LaRu2In2B (P4/mmm)

LaRu2In2B was derived from LaRu2Al2B (P4/mmm) by replacing Al by In.

Structure relaxed by r2SCAN in the program VASP. Also run on that structure: the hybrid HSE06 (VASP). Relaxed separately: PBEsol (VASP) and the machine-learned potential PET-OMat-S.

Computing times, on virtual CPUs of a shared Intel Xeon server
Method | k-points | One run
r2SCAN (VASP) | 9×9×7 | not given
r2SCAN (GPAW) | 9×9×7 | 87 s on 8 CPUs
PBEsol (VASP) | 9×9×7 | not given
r2SCAN+SOC (VASP) | 9×9×7 | not given
LAK (VASP) | 9×9×7 | not given
HSE06 (VASP) | 8×8×6 | not given
PET-OMat-S | n/a | under 1 s on 1 CPU
PBEsol+DMFT (w2dynamics) | 10×10×8 | not given
One run is the wall time to compute the 6-atom cell from scratch, at fixed geometry with those k-points, plus any analysis of its bands, orbitals and charges, which differs between methods. HSE06 (VASP) takes its exact exchange from every second k-point along each axis. DMFT's k-points and times are for primitive cells, which can have fewer atoms, and one run covers its bands and all the iterations of its loop.

HSE06 tends to make a metal's bands too wide and its moments too large, so a GGA is often nearer to measurement. The density of states is a broadened average over interpolated bands, and can be 20% or more from the value at the Fermi level itself.

Property | r2SCAN | HSE06 | PBEsol | PET-OMat-S
Formation energy (eV/atom) | −0.454 | n/a | −0.366 | −0.342
Volume per atom (Å³) | 18.76 | n/a | 18.26 | 18.96
Bulk modulus (GPa) | n/a | n/a | n/a | 121
Density of states at E_F (states/eV per atom) | 0.33 | 0.25 | 0.36 | n/a

It has no band gap in r2SCAN, and the states at the Fermi level are mainly Ru d. It has none in HSE06 either. Dynamical mean-field theory (PBEsol+DMFT in w2dynamics; U = 4.7 eV and J = 0.62 eV on Ru d; no 4f states) describes the paramagnet at 600 K. Such results depend on U and J. The paramagnet is a Fermi liquid. It has a mass enhancement of 1.1 and no large unscreened d moment.

At 0 K, PET-OMat-S finds no imaginary vibration in a supercell of 48 atoms.

The crystal is tetragonal (P4/mmm). Its primitive cell in JSON:
{"lattice_angstrom": [[4.3099, 0.0, 0.0], [0.0, 4.3099, 0.0], [0.0, 0.0, 6.0602]], "species": ["B", "In", "In", "Ru", "Ru", "La"], "fractional": [[0.0, 0.0, 0.5], [0.5, 0.5, 0.2338], [0.5, 0.5, 0.7662], [0.0, 0.5, 0.5], [0.5, 0.0, 0.5], [0.0, 0.0, 0.0]]}